Relaxed structures from a DFT study of interstitial Ar in LiTaO3 (R3c)

They can include metastable forms and reference structures, such as a clean host or a free molecule. Learned potentials proposed many of the starting structures, and made any amorphous part.

A periodic cell (ArLi38O114Ta38), relaxed in r2SCAN:
191
Lattice="7.706 10.3812 4.6005 12.8434 -1.483 -4.6005 -5.1374 11.8642 -4.6005" pbc="T T T"
Li 7.703 10.372 -9.178
O 8.567 11.62 -7.568
O 8.347 8.928 -7.519
O 6.108 10.504 -7.534
Li 5.103 8.89 -6.856
Li 10.249 8.88 -6.862
Li 7.705 13.339 -6.88
Ta 10.237 5.924 -6.199
Ta 7.675 10.377 -6.191
Ta 10.265 14.828 -6.162
Ta 2.564 10.372 -6.091
O 11.899 5.678 -5.314
O 9.337 10.198 -5.255
O 12.154 2.973 -5.245
O 9.252 4.596 -5.237
O 6.786 5.732 -5.216
O 4.496 7.467 -5.211
O 9.641 7.467 -5.216
O 1.569 9.036 -5.178
O 6.697 9.037 -5.222
O 11.852 9.063 -5.201
O -0.908 10.166 -5.22
O 4.221 10.179 -5.179
O 1.895 11.905 -5.184
O 7.041 11.901 -5.226
O 12.193 11.911 -5.216
O 4.106 13.495 -5.23
O 9.258 13.467 -5.236
O 6.782 14.619 -5.239
O 11.908 14.63 -5.184
O 9.633 16.308 -5.132
O 11.897 18.001 -5.126
Li 10.236 2.94 -4.566
Li 2.574 7.398 -4.562
Li 7.712 7.405 -4.568
Li 12.803 7.372 -4.578
Li -0.018 11.863 -4.569
Li 5.127 11.871 -4.578
Li 10.27 11.867 -4.579
Li 12.84 16.315 -4.555
Li 7.711 16.303 -4.543
Ta 10.252 -0.017 -3.875
Ta 7.706 4.445 -3.873
Ta 12.761 4.403 -3.928
Ta -0.019 8.893 -3.861
Ta 5.161 8.879 -3.862
Ta 10.247 8.938 -3.887
Ta -2.604 13.318 -3.887
Ta 7.728 13.345 -3.901
Ta 2.561 13.363 -3.866
Ta 12.832 13.364 -3.874
Ta 10.279 17.799 -3.892
Ta 15.402 17.798 -3.885
O 5.804 1.525 -2.953
O 11.097 4.137 -2.994
O 6.05 4.231 -2.951
O 12.957 6.021 -2.981
O 10.914 10.493 -2.97
O 15.976 10.49 -2.961
O 3.581 12.026 -2.952
O 1.123 16.443 -2.984
O 8.621 -0.226 -2.877
O 10.903 1.482 -2.9
O 3.568 3.103 -2.939
O 8.668 3.103 -2.913
O 13.849 3.19 -2.903
O 3.198 5.969 -2.923
O 8.371 5.982 -2.932
O 6.141 7.55 -2.902
O 0.994 7.567 -2.914
O 13.892 8.634 -2.897
O -1.674 8.695 -2.928
O 3.499 8.668 -2.919
O 8.588 8.717 -2.935
O 0.647 10.422 -2.911
O 5.81 10.427 -2.937
O -1.576 11.963 -2.944
O 8.698 12.031 -2.915
O 13.805 12.041 -2.892
O 16.335 13.145 -2.921
O 0.894 13.162 -2.932
O 6.051 13.154 -2.946
O 11.182 13.174 -2.92
O 3.245 14.867 -2.91
O 8.342 14.871 -2.924
O 13.49 14.887 -2.912
O 6.143 16.461 -2.912
O 11.28 16.501 -2.899
O 16.398 16.457 -2.94
O 3.518 17.608 -2.898
O 8.629 17.586 -2.91
O 13.771 17.587 -2.916
O 10.885 19.325 -2.861
Ar 15.399 5.925 -2.836
O 11.194 7.73 -2.809
O -1.993 14.704 -2.8
Li 2.597 10.38 -2.44
Li 7.707 1.464 -2.258
Li -0.024 5.928 -2.289
Li 5.134 5.897 -2.294
Li 10.319 5.926 -2.314
Li 7.713 10.393 -2.259
Li 12.832 10.371 -2.312
Li 5.149 14.84 -2.264
Li 15.4 14.83 -2.26
Li -0.023 14.867 -2.3
Li 10.27 14.852 -2.268
Li 7.718 19.271 -2.269
Ta -0.009 2.926 -1.592
Ta 5.148 2.929 -1.608
Ta 10.259 2.952 -1.577
Ta 2.571 7.375 -1.6
Ta 7.74 7.422 -1.586
Ta 12.841 7.418 -1.56
Ta 17.993 7.41 -1.57
Li 15.437 8.915 -1.575
Ta -0.056 11.884 -1.613
Ta 5.18 11.9 -1.63
Ta 10.296 11.872 -1.592
Ta 15.407 11.884 -1.594
Ta 2.578 16.316 -1.577
Ta 7.712 16.317 -1.579
Ta 12.844 16.317 -1.569
Ta 5.148 20.733 -1.582
O 4.134 10.534 -0.753
O 1.907 0.018 -0.652
O 4.533 4.499 -0.72
O 1.917 8.95 -0.653
O 1.65 11.742 -0.674
O 4.114 1.644 -0.625
O 6.786 2.749 -0.631
O 1.633 2.757 -0.599
O 9.648 4.495 -0.616
O 1.533 6.091 -0.623
O 6.754 6.071 -0.635
O 11.878 6.102 -0.564
O 4.214 7.171 -0.625
O 9.373 7.204 -0.622
O 7.072 8.93 -0.601
O 17.228 8.929 -0.591
O 12.18 8.978 -0.64
O 9.309 10.538 -0.643
O 14.476 10.456 -0.638
O 19.525 10.518 -0.626
O 6.793 11.641 -0.627
O 17.044 11.649 -0.618
O 11.948 11.667 -0.635
O 4.495 13.382 -0.628
O 9.623 13.396 -0.625
O 14.753 13.401 -0.629
O 1.563 15.007 -0.609
O 6.708 14.979 -0.624
O 11.836 14.994 -0.616
O 4.231 16.092 -0.629
O 9.354 16.099 -0.62
O 7.061 17.838 -0.611
O 1.914 17.852 -0.64
O 4.144 19.423 -0.621
O 1.675 20.573 -0.633
O 14.489 7.34 -0.544
Li 2.596 4.444 0.022
Li 7.743 4.432 0.032
Li 5.139 8.901 0.03
Li 10.289 8.892 0.025
Li 7.706 13.339 0.032
Li 2.565 13.4 0.042
Li 12.846 13.358 0.022
Li 5.134 17.781 0.026
Li 15.405 8.884 0.49
Ta 2.58 10.45 0.494
Ta 5.2 5.872 0.663
Ta 10.288 5.927 0.732
Ta 7.752 10.372 0.719
Ta 12.844 10.366 0.707
Ta 5.147 14.821 0.711
Ta 10.258 14.803 0.713
O 3.697 5.241 1.606
O 8.763 9.027 1.64
O 3.818 9.505 1.633
O 5.689 7.447 1.689
O 10.952 7.456 1.679
O 13.849 9.077 1.72
O 11.224 10.173 1.681
O 8.399 11.925 1.665
O 6.142 13.478 1.661
O 8.621 14.621 1.689
O 5.767 16.359 1.652
O 6.213 10.199 1.781
Li 7.7 7.419 2.323
Li 5.113 11.841 2.271
Li 10.291 11.846 2.342

A periodic cell (ArLi38O114Ta38, charge +2), relaxed in r2SCAN:
191
Lattice="7.706 10.3812 4.6005 12.8434 -1.483 -4.6005 -5.1374 11.8642 -4.6005" pbc="T T T"
Li 7.697 10.382 -9.166
O 8.344 8.946 -7.514
O 6.138 10.548 -7.518
O 8.62 11.666 -7.509
Li 5.135 8.884 -6.881
Li 10.283 8.893 -6.922
Li 7.683 13.342 -6.836
Ta 10.315 5.89 -6.203
Ta 2.573 10.424 -6.172
Ta 7.711 10.388 -6.185
Ta 10.253 14.833 -6.185
O 4.503 7.464 -5.254
O 12.301 3.082 -5.219
O 9.283 4.593 -5.217
O 6.755 5.703 -5.212
O 11.907 5.722 -5.167
O 9.609 7.436 -5.23
O 11.839 9.034 -5.234
O 1.558 9.073 -5.233
O 6.704 9.059 -5.209
O -0.923 10.161 -5.186
O 4.206 10.182 -5.198
O 9.356 10.167 -5.229
O 1.901 11.92 -5.203
O 7.046 11.911 -5.226
O 12.17 11.909 -5.223
O 4.115 13.478 -5.194
O 9.257 13.512 -5.219
O 6.762 14.615 -5.199
O 11.887 14.617 -5.201
O 9.618 16.371 -5.219
O 11.833 17.972 -5.221
Li 10.244 11.869 -4.656
Li 10.26 2.933 -4.556
Li 7.666 7.381 -4.565
Li 7.698 16.29 -4.561
Li 12.83 16.313 -4.596
Li 12.82 7.419 -4.5
Li -0.016 11.867 -4.546
Li 5.125 11.861 -4.535
Ta 10.251 8.808 -3.954
Ta 10.279 0.017 -3.864
Ta 7.747 4.442 -3.881
Ta 0.042 8.897 -3.866
Ta 5.174 8.916 -3.895
Ta -2.575 13.337 -3.868
Ta 7.697 13.319 -3.871
Ta 12.829 13.319 -3.89
Ta 2.541 13.359 -3.855
Ta 10.267 17.826 -3.918
Ta 15.422 17.787 -3.868
Ta 12.713 4.442 -3.757
Ar 3.787 5.997 -3.132
O 3.543 3.132 -2.981
O 10.981 10.36 -2.963
O 8.712 11.955 -2.984
O 8.622 -0.195 -2.91
O 5.768 1.538 -2.932
O 10.911 1.563 -2.915
O 8.695 3.111 -2.894
O 13.783 3.128 -2.875
O 6.081 4.202 -2.939
O 11.085 4.289 -2.852
O 8.322 5.986 -2.905
O 1.071 7.605 -2.857
O 6.153 7.591 -2.902
O 11.264 7.573 -2.908
O -1.611 8.67 -2.903
O 8.634 8.708 -2.921
O 13.768 8.714 -2.861
O 0.658 10.442 -2.912
O 5.78 10.443 -2.922
O 16.093 10.476 -2.89
O -1.566 12.027 -2.919
O 3.563 12.042 -2.902
O 13.85 12.026 -2.917
O 0.899 13.147 -2.908
O 6.058 13.137 -2.901
O 11.175 13.095 -2.93
O 16.317 13.166 -2.905
O -1.943 14.897 -2.939
O 3.199 14.89 -2.915
O 8.352 14.859 -2.919
O 13.475 14.868 -2.938
O 1.008 16.499 -2.915
O 6.151 16.472 -2.887
O 11.27 16.503 -2.927
O 16.424 16.467 -2.912
O 3.493 17.604 -2.884
O 13.764 17.57 -2.915
O 10.906 19.314 -2.877
O 13.408 5.983 -2.82
O 3.534 8.773 -2.833
O 8.676 17.577 -2.849
Li 10.31 14.833 -2.587
Li 0.116 5.889 -2.358
Li 7.685 1.491 -2.26
Li 15.39 5.927 -2.334
Li 7.669 10.396 -2.256
Li 12.908 10.37 -2.252
Li 5.119 14.82 -2.252
Li 15.4 14.834 -2.272
Li -0.014 14.851 -2.274
Li 10.229 5.951 -2.193
Li 2.564 10.504 -2.24
Li 7.721 19.285 -2.249
Li 5.681 5.799 -2.035
Ta 10.317 11.655 -1.715
Ta 5.141 2.949 -1.599
Ta 0.019 2.982 -1.577
Ta 17.986 7.438 -1.562
Ta 7.754 7.478 -1.554
Ta 0.003 11.861 -1.56
Ta 5.124 11.861 -1.564
Ta 15.406 11.884 -1.552
Ta 2.554 16.322 -1.567
Ta 7.684 16.283 -1.574
Ta 12.854 16.286 -1.623
Ta 5.144 20.756 -1.552
Ta 10.234 2.945 -1.518
Ta 12.815 7.427 -1.538
Ta 2.575 7.688 -1.511
O 1.995 5.721 -1.263
Li 10.245 17.804 -0.827
O 4.584 4.535 -0.659
O 9.417 13.199 -0.738
O 11.768 14.913 -0.728
O 1.917 0.045 -0.602
O 4.114 1.659 -0.63
O 1.656 2.748 -0.635
O 6.773 2.747 -0.623
O 9.612 4.487 -0.563
O 6.765 6.14 -0.571
O 11.837 6.098 -0.564
O 9.386 7.217 -0.606
O 14.471 7.248 -0.582
O 4.217 7.274 -0.592
O 7.047 8.96 -0.604
O 12.154 8.966 -0.596
O 17.338 8.97 -0.607
O 1.83 9.119 -0.594
O 9.267 10.476 -0.641
O 4.111 10.56 -0.597
O 14.385 10.557 -0.62
O 19.545 10.586 -0.609
O 6.77 11.629 -0.611
O 1.635 11.723 -0.577
O 11.885 11.667 -0.624
O 17.052 11.677 -0.596
O 4.492 13.399 -0.601
O 14.761 13.41 -0.617
O 1.541 14.991 -0.624
O 6.688 14.973 -0.611
O 4.209 16.107 -0.606
O 9.366 16.052 -0.586
O 1.915 17.85 -0.608
O 7.107 17.813 -0.575
O 4.134 19.435 -0.599
O 1.641 20.561 -0.602
O 1.636 6.535 -0.09
Li 2.683 4.359 0.001
Li 15.406 8.932 0.047
Li 12.873 13.342 0.018
Li 2.559 13.387 0.043
Li 5.151 17.799 0.026
Li 7.693 4.457 0.073
Li 5.145 8.941 0.073
Li 10.272 8.887 0.102
Li 7.516 13.287 0.059
Ta 10.114 14.45 0.391
Ta 5.136 5.969 0.737
Ta 7.716 10.375 0.744
Ta 12.821 10.375 0.731
Ta 5.107 14.83 0.731
Ta 10.27 5.932 0.758
Ta 2.569 10.451 0.791
O 8.616 14.553 1.568
O 3.508 5.71 1.691
O 5.778 7.489 1.698
O 10.926 7.461 1.714
O 8.714 9.049 1.696
O 3.552 9.084 1.692
O 13.844 9.076 1.683
O 6.062 10.184 1.696
O 11.187 10.18 1.709
O 8.353 11.902 1.695
O 6.133 13.522 1.7
O 5.81 16.355 1.689
Li 7.698 7.422 2.356
Li 10.271 11.843 2.394
Li 5.157 11.887 2.369

A periodic cell (ArLi38O114Ta38, charge +4), relaxed in r2SCAN:
191
Lattice="7.706 10.3812 4.6005 12.8434 -1.483 -4.6005 -5.1374 11.8642 -4.6005" pbc="T T T"
O 8.205 8.936 -7.612
O 8.603 11.635 -7.578
O 6.037 10.524 -7.519
Li 5.044 8.814 -6.89
Li 7.702 13.307 -6.827
O 10.394 9.688 -6.538
Ta 7.535 10.369 -6.368
Ta 10.266 5.953 -6.172
Ta 2.606 10.379 -6.198
Ta 10.264 14.8 -6.171
O 9.579 10.236 -5.438
O 4.247 10.157 -5.251
O 4.223 13.457 -5.25
O 11.934 14.57 -5.25
O 12.177 2.997 -5.24
O 9.251 4.642 -5.217
O 6.764 5.693 -5.228
O 11.899 5.708 -5.206
O 4.508 7.453 -5.241
Ar 12.252 8.58 -5.157
O 6.771 9.046 -5.207
O 1.573 9.097 -5.204
O -0.968 10.167 -5.212
O 12.254 11.824 -5.204
O 1.956 11.928 -5.233
O 7.127 11.864 -5.249
O 9.285 13.48 -5.219
O 6.807 14.597 -5.247
O 9.627 16.334 -5.222
O 11.825 17.937 -5.215
O 9.63 7.496 -5.148
Li 0.034 11.82 -5.069
O -3.152 11.859 -5.141
Li 7.645 7.342 -4.662
Li 10.221 2.999 -4.613
Li 2.584 7.417 -4.613
Li 5.23 11.796 -4.568
Li 7.703 16.297 -4.551
Li 12.798 16.274 -4.58
Li 13.373 6.81 -4.519
Li 10.37 11.902 -4.541
Ta 10.214 0.065 -3.956
Ta 2.744 13.376 -4.028
Ta -2.698 13.514 -4.045
Ta 12.822 4.342 -3.893
Ta 7.696 4.45 -3.866
Ta 0.012 8.911 -3.912
Ta 5.173 8.88 -3.894
Ta 7.722 13.323 -3.88
Ta 12.856 13.332 -3.887
Ta 15.317 17.709 -3.916
Ta 10.268 17.758 -3.874
Ta 10.068 8.784 -3.689
Li -2.794 10.154 -3.532
O 3.505 8.672 -2.965
O 10.894 10.366 -3.002
O 0.586 10.56 -2.957
O 6.058 13.113 -2.953
O 11.199 13.086 -2.96
O 0.964 13.413 -3.004
O 3.261 14.894 -2.969
O 8.608 -0.196 -2.949
O 5.736 1.512 -2.926
O 10.931 1.523 -2.947
O 3.558 3.11 -2.908
O 8.714 3.121 -2.929
O 13.833 3.067 -2.928
O 6.047 4.228 -2.911
O 11.165 4.245 -2.934
O 13.441 5.912 -2.899
O 3.204 5.953 -2.928
O 8.327 6.005 -2.921
O 6.115 7.545 -2.904
O 1.005 7.634 -2.901
O 13.792 8.633 -2.926
O -1.641 8.683 -2.941
O 5.753 10.43 -2.94
O 16.066 10.424 -2.915
O 3.531 12.031 -2.918
O 8.713 11.978 -2.946
O 13.851 11.993 -2.921
O 16.322 13.134 -2.931
O 8.342 14.849 -2.91
O 13.487 14.846 -2.924
O -1.931 14.876 -2.942
O 11.257 16.43 -2.921
O 1.009 16.473 -2.923
O 6.136 16.465 -2.91
O 16.396 16.504 -2.892
O 13.701 17.548 -2.94
O 3.485 17.59 -2.916
O 8.618 17.57 -2.922
O 10.893 19.315 -2.925
O 11.134 7.569 -2.788
O 8.465 8.786 -2.845
O -1.666 12.131 -2.641
Li 7.659 1.494 -2.386
Li 5.122 5.886 -2.28
Li -0.003 5.968 -2.286
Li 2.622 10.313 -2.293
Li 12.824 10.342 -2.288
Li 5.18 14.817 -2.275
Li 10.268 14.787 -2.28
Li -0.062 15.009 -2.3
Li 7.715 19.26 -2.281
Li 10.221 5.894 -2.224
Li 15.391 5.89 -2.248
Li 7.618 10.454 -2.209
Li 15.41 14.836 -2.238
Ta 0.358 12.179 -1.811
Ta 5.117 20.735 -1.675
Ta 5.134 2.96 -1.575
Ta 10.327 2.992 -1.627
Ta 2.637 7.4 -1.644
Ta 12.855 7.371 -1.559
Ta 17.96 7.398 -1.572
Ta 10.266 11.826 -1.596
Ta 5.118 11.875 -1.584
Ta 15.364 11.867 -1.595
Ta 2.572 16.275 -1.62
Ta 7.713 16.307 -1.578
Ta 12.815 16.274 -1.573
Ta 7.631 7.353 -1.52
O 6.825 2.748 -0.688
O 1.62 2.829 -0.664
O 2.048 8.983 -0.681
O 11.921 11.615 -0.665
O 1.744 11.719 -0.654
O 1.906 17.813 -0.65
O 1.635 20.514 -0.666
O 4.146 1.615 -0.56
O 4.476 4.471 -0.613
O 9.636 4.472 -0.626
O 6.682 6.023 -0.601
O 11.831 6.069 -0.607
O 1.53 6.185 -0.601
O 4.243 7.174 -0.642
O 9.31 7.186 -0.615
O 14.482 7.18 -0.613
O 7.017 8.906 -0.575
O 12.208 8.922 -0.633
O 17.324 8.944 -0.634
O 4.17 10.549 -0.598
O 9.265 10.513 -0.627
O 14.421 10.524 -0.611
O 19.549 10.52 -0.631
O 6.788 11.643 -0.646
O 17.061 11.677 -0.642
O 4.502 13.413 -0.639
O 9.635 13.353 -0.634
O 14.768 13.383 -0.606
O 11.825 14.949 -0.621
O 1.585 14.961 -0.633
O 6.694 14.998 -0.611
O 4.215 16.122 -0.617
O 9.355 16.089 -0.618
O 7.095 17.858 -0.614
O 4.163 19.481 -0.548
Li 7.693 13.341 -0.057
Li 7.694 4.437 0.025
Li 2.579 4.548 0.013
Li 5.124 8.874 0.044
Li 10.267 8.867 -0.028
Li 15.41 8.864 0.024
Li 12.828 13.318 0.035
Li 5.156 17.802 0.013
Li 2.64 13.376 0.1
Ta 5.107 5.923 0.739
Ta 10.265 5.899 0.719
Ta 2.618 10.367 0.741
Ta 7.664 10.366 0.7
Ta 12.849 10.354 0.695
Ta 10.255 14.795 0.71
Ta 5.106 14.884 0.695
O 3.457 5.707 1.669
O 5.755 7.451 1.671
O 10.918 7.451 1.667
O 3.564 9.024 1.675
O 8.681 9.053 1.691
O 13.829 9.063 1.709
O 6.043 10.17 1.682
O 11.186 10.17 1.666
O 8.339 11.895 1.68
O 6.098 13.49 1.661
O 8.6 14.613 1.658
O 5.76 16.372 1.7
Li 10.269 11.858 2.139
Li 7.652 7.402 2.297
Li 5.095 11.826 2.287
Ta 7.594 13.331 2.914
Li 7.707 10.309 4.488

A periodic cell (ArLi38O114Ta38, charge +1, atomic moments summing to 0.9 μB), relaxed in r2SCAN:
191
Lattice="7.706 10.3812 4.6005 12.8434 -1.483 -4.6005 -5.1374 11.8642 -4.6005" pbc="T T T"
Li 7.726 10.392 -9.145
O 8.574 11.628 -7.563
O 8.354 8.921 -7.502
O 6.117 10.506 -7.532
Li 5.11 8.887 -6.854
Li 10.236 8.862 -6.86
Li 7.7 13.338 -6.867
Ta 10.256 5.914 -6.176
Ta 7.683 10.378 -6.183
Ta 10.271 14.832 -6.163
Ta 2.567 10.372 -6.098
O 11.911 5.684 -5.281
O 12.159 2.981 -5.241
O 9.257 4.588 -5.227
O 6.788 5.718 -5.217
O 4.501 7.465 -5.211
O 9.644 7.46 -5.211
O 1.572 9.044 -5.172
O 6.703 9.042 -5.216
O 11.856 9.07 -5.211
O -0.914 10.169 -5.215
O 4.222 10.179 -5.18
O 9.345 10.191 -5.244
O 1.903 11.908 -5.192
O 7.047 11.903 -5.222
O 12.174 11.921 -5.228
O 4.107 13.501 -5.224
O 9.26 13.477 -5.227
O 6.781 14.618 -5.235
O 11.911 14.628 -5.184
O 9.643 16.343 -5.176
O 11.927 18.003 -5.108
Li 10.24 2.938 -4.56
Li 2.576 7.401 -4.568
Li 7.713 7.401 -4.568
Li 12.797 7.359 -4.568
Li -0.014 11.868 -4.606
Li 5.128 11.873 -4.578
Li 10.259 11.869 -4.564
Li 7.718 16.303 -4.559
Li 12.85 16.303 -4.544
Ta 10.258 -0.017 -3.873
Ta 7.709 4.447 -3.866
Ta 12.776 4.394 -3.906
Ta -0.021 8.894 -3.859
Ta 5.167 8.88 -3.864
Ta 10.255 8.929 -3.884
Ta 7.726 13.348 -3.897
Ta -2.621 13.359 -3.913
Ta 2.554 13.369 -3.871
Ta 12.833 13.357 -3.873
Ta 10.28 17.801 -3.89
Ta 15.433 17.771 -3.852
O 11.11 4.16 -2.975
O 16.014 10.428 -2.957
O 10.912 10.473 -2.951
O -1.607 11.966 -2.955
O 0.875 13.164 -2.953
O 1.091 16.453 -2.963
O 8.623 -0.228 -2.889
O 5.799 1.524 -2.949
O 10.902 1.488 -2.906
O 3.568 3.108 -2.936
O 8.676 3.103 -2.913
O 13.847 3.162 -2.901
O 6.051 4.231 -2.948
O 3.197 5.971 -2.912
O 8.367 5.979 -2.925
O 13.067 5.991 -2.945
O 0.994 7.572 -2.905
O 6.147 7.552 -2.903
O 13.89 8.65 -2.916
O -1.672 8.685 -2.919
O 3.501 8.668 -2.924
O 8.604 8.709 -2.926
O 0.637 10.433 -2.912
O 5.797 10.426 -2.925
O 3.572 12.033 -2.95
O 8.7 12.031 -2.909
O 13.83 12.021 -2.917
O 16.335 13.122 -2.929
O 6.05 13.154 -2.939
O 11.187 13.161 -2.913
O 3.23 14.875 -2.908
O 8.346 14.877 -2.925
O 13.486 14.877 -2.91
O 16.409 16.434 -2.921
O 6.141 16.469 -2.906
O 11.28 16.498 -2.905
O 3.506 17.602 -2.904
O 8.633 17.589 -2.916
O 13.782 17.582 -2.911
O 10.89 19.327 -2.868
Ar 15.516 6.092 -2.848
O 11.233 7.69 -2.846
O -1.972 14.736 -2.826
Li 2.594 10.373 -2.532
Li 7.705 1.461 -2.264
Li -0.018 5.927 -2.279
Li 5.14 5.901 -2.291
Li 10.311 5.924 -2.312
Li 7.707 10.391 -2.263
Li 12.822 10.38 -2.287
Li 5.145 14.846 -2.27
Li 10.273 14.849 -2.266
Li 15.403 14.814 -2.253
Li -0.015 14.868 -2.288
Li 7.714 19.277 -2.268
Ta -0.13 11.904 -1.668
Ta -0.024 2.936 -1.598
Ta 5.146 2.936 -1.606
Ta 10.258 2.955 -1.573
Ta 2.578 7.377 -1.606
Ta 7.739 7.421 -1.581
Ta 12.838 7.41 -1.55
Li 15.445 8.922 -1.608
Ta 5.168 11.905 -1.628
Ta 10.289 11.87 -1.587
Ta 15.407 11.881 -1.588
Ta 2.575 16.322 -1.574
Ta 7.715 16.318 -1.581
Ta 12.844 16.314 -1.566
Ta 5.143 20.739 -1.572
Ta 18.079 7.389 -1.509
O 1.908 0.031 -0.652
O 4.534 4.504 -0.7
O 1.912 8.973 -0.663
O 4.107 10.558 -0.726
O 1.625 11.822 -0.698
O 4.115 1.646 -0.63
O 1.634 2.772 -0.609
O 6.788 2.756 -0.632
O 9.646 4.498 -0.613
O 1.551 6.111 -0.594
O 6.75 6.076 -0.625
O 11.875 6.103 -0.565
O 4.219 7.19 -0.621
O 9.372 7.209 -0.619
O 14.5 7.343 -0.559
O 7.063 8.932 -0.604
O 17.247 8.915 -0.61
O 12.18 8.975 -0.643
O 9.286 10.542 -0.626
O 14.474 10.45 -0.647
O 19.529 10.518 -0.627
O 6.775 11.642 -0.618
O 17.05 11.637 -0.629
O 11.944 11.661 -0.636
O 4.495 13.397 -0.632
O 9.623 13.394 -0.618
O 14.757 13.382 -0.624
O 1.554 15.016 -0.613
O 6.708 14.984 -0.622
O 11.834 14.994 -0.614
O 4.224 16.1 -0.619
O 9.356 16.102 -0.618
O 7.068 17.843 -0.611
O 1.922 17.865 -0.635
O 4.151 19.421 -0.608
O 1.726 20.596 -0.606
Li 7.74 4.434 0.032
Li 2.604 4.462 0.032
Li 5.133 8.918 -0.003
Li 10.284 8.896 0.033
Li 7.703 13.339 0.028
Li 12.841 13.353 0.027
Li 2.581 13.461 0.042
Li 5.149 17.779 0.031
Ta 2.465 10.551 0.404
Li 15.402 8.885 0.475
Ta 5.198 5.882 0.671
Ta 10.282 5.928 0.735
Ta 7.735 10.371 0.716
Ta 12.841 10.365 0.711
Ta 5.152 14.828 0.707
Ta 10.259 14.806 0.714
O 3.649 5.322 1.607
O 3.825 9.469 1.601
O 5.708 7.447 1.716
O 10.934 7.462 1.682
O 8.729 9.038 1.663
O 13.848 9.074 1.716
O 6.131 10.196 1.747
O 11.216 10.166 1.677
O 8.375 11.913 1.672
O 6.142 13.484 1.662
O 8.62 14.62 1.689
O 5.773 16.355 1.666
Li 7.724 7.399 2.327
Li 10.287 11.845 2.325
Li 5.127 11.863 2.298
